Relaxed structures: CsRbSn2Cl6

Hydrostatic pressure was applied to CsRbSn2Cl6. The atoms and the lattice relaxed at each pressure.

CsRbSn2Cl6 (P4/mmm), at 1 GPa, relaxed in PBEsol (VASP):
{"group": "P4/mmm", "cell": {"a": 5.429, "c": 10.871}, "sites": [["Cl", "1a", 0, 0, 0], ["Cl", "1b", 0, 0, 0.5], ["Cl", "4i", 0, 0.5, 0.2451], ["Cs", "1d", 0.5, 0.5, 0.5], ["Rb", "1c", 0.5, 0.5, 0], ["Sn", "2g", 0, 0, 0.2488]]}

CsRbSn2Cl6 (P4/mmm), at 2 GPa, relaxed in PBEsol (VASP):
{"group": "P4/mmm", "cell": {"a": 5.374, "c": 10.758}, "sites": [["Cl", "1a", 0, 0, 0], ["Cl", "1b", 0, 0, 0.5], ["Cl", "4i", 0, 0.5, 0.2446], ["Cs", "1d", 0.5, 0.5, 0.5], ["Rb", "1c", 0.5, 0.5, 0], ["Sn", "2g", 0, 0, 0.2488]]}

CsRbSn2Cl6 (P4/mmm), at 3 GPa, relaxed in PBEsol (VASP):
{"group": "P4/mmm", "cell": {"a": 5.325, "c": 10.658}, "sites": [["Cl", "1a", 0, 0, 0], ["Cl", "1b", 0, 0, 0.5], ["Cl", "4i", 0, 0.5, 0.2443], ["Cs", "1d", 0.5, 0.5, 0.5], ["Rb", "1c", 0.5, 0.5, 0], ["Sn", "2g", 0, 0, 0.2488]]}

CsRbSn2Cl6 (P4/mmm), at 4 GPa, relaxed in PBEsol (VASP):
{"group": "P4/mmm", "cell": {"a": 5.281, "c": 10.57}, "sites": [["Cl", "1a", 0, 0, 0], ["Cl", "1b", 0, 0, 0.5], ["Cl", "4i", 0, 0.5, 0.2438], ["Cs", "1d", 0.5, 0.5, 0.5], ["Rb", "1c", 0.5, 0.5, 0], ["Sn", "2g", 0, 0, 0.2488]]}
